Crystal record: SbMnSe3 (C2/m)

This crystal was derived from BiMnS3 (C2/m; itself made from MnPS3 by substitution) by replacing S by Se, then replacing Bi by Sb.

Structure relaxed by rev-vdW-DF2 in the program VASP.

Computing times, on virtual CPUs of a shared Intel Xeon server
Method | k-points | One run
rev-vdW-DF2 (VASP) | 4×4×4 | 2.4 min on 8 CPUs
r2SCAN (VASP) | 4×4×4 | 3.3 min on 6 CPUs
HSE06 (VASP) | 3×3×2 | 9.6 min on 16 CPUs
One run is the wall time to compute the 10-atom cell from scratch, at fixed geometry with those k-points, plus any analysis of its bands, orbitals and charges, which differs between methods.

The formation energy's elemental references include antiferromagnetic fcc Mn. Bulk SbMnSe3 was computed with one antiparallel order, which can lower its symmetry. At its relaxed geometry under rev-vdW-DF2, the parallel order ends about 140 meV per magnetic atom higher, and no other order was tried.

data_SbMnSe3
_symmetry_space_group_name_H-M 'C2/m'
_symmetry_Int_Tables_number 12
_cell_length_a 6.748
_cell_length_b 11.392
_cell_length_c 6.567
_cell_angle_alpha 90
_cell_angle_beta 108.02
_cell_angle_gamma 90
loop_
_atom_site_label
_atom_site_fract_x
_atom_site_fract_y
_atom_site_fract_z
Se1 0.2831 0.2079 0.236
Se2 0.6511 0 0.228
Mn1 0 0.3305 0
Sb1 0.0735 0 0.2358

Mn has 6 Se at 2.46 to 2.48 Å.

Property | rev-vdW-DF2
Formation energy (eV/atom) | −0.259
Volume per atom (Å³) | 24.00

It has no band gap in rev-vdW-DF2.